Computed properties of WIr2Pt2 (P4/m)

WIr2Pt2 was built from WPt4 (I4/m) by making a 1 + 1 superlattice of Pt and Ir (001) planes.

Structure relaxed by r2SCAN in the program VASP. Relaxed separately: the machine-learned potential PET-OMat-S.

Computing times, on virtual CPUs of a shared Intel Xeon server
Method | k-points | One run
r2SCAN (VASP) | 9×6×6 | not given
r2SCAN (GPAW) | 9×6×6 | 5.2 min on 8 CPUs
r2SCAN-L (VASP) | 9×6×6 | not given
rSCAN (VASP) | 9×6×6 | not given
PET-OMat-S | n/a | under 1 s on 1 CPU
One run is the wall time to compute the 10-atom cell from scratch, at fixed geometry with those k-points, plus any analysis of its bands, orbitals and charges, which differs between methods.

The density of states is a broadened average over interpolated bands, and can be 20% or more from the value at the Fermi level itself.

data_WIr2Pt2
_symmetry_space_group_name_H-M 'P4/m'
_symmetry_Int_Tables_number 83
_cell_length_a 6.188
_cell_length_b 6.188
_cell_length_c 3.897
_cell_angle_alpha 90
_cell_angle_beta 90
_cell_angle_gamma 90
loop_
_atom_site_label
_atom_site_fract_x
_atom_site_fract_y
_atom_site_fract_z
W1 0 0 0
W2 0.5 0.5 0.5
Ir1 0.3978 0.2042 0
Pt1 0.1099 0.2959 0.5

Method | Formation energy (eV/atom) | Volume per atom (Å³) | Bulk modulus (GPa) | Density of states within 0.4 eV of E_F (states/eV per atom)
r2SCAN | −0.152 | 14.92 | n/a | 0.94
PET-OMat-S | −0.179 | 15.15 | 307 | n/a

It has no band gap in r2SCAN, and the states at the Fermi level are mainly Ir d and Pt d.

At 0 K, PET-OMat-S finds no imaginary vibration in a supercell of 80 atoms.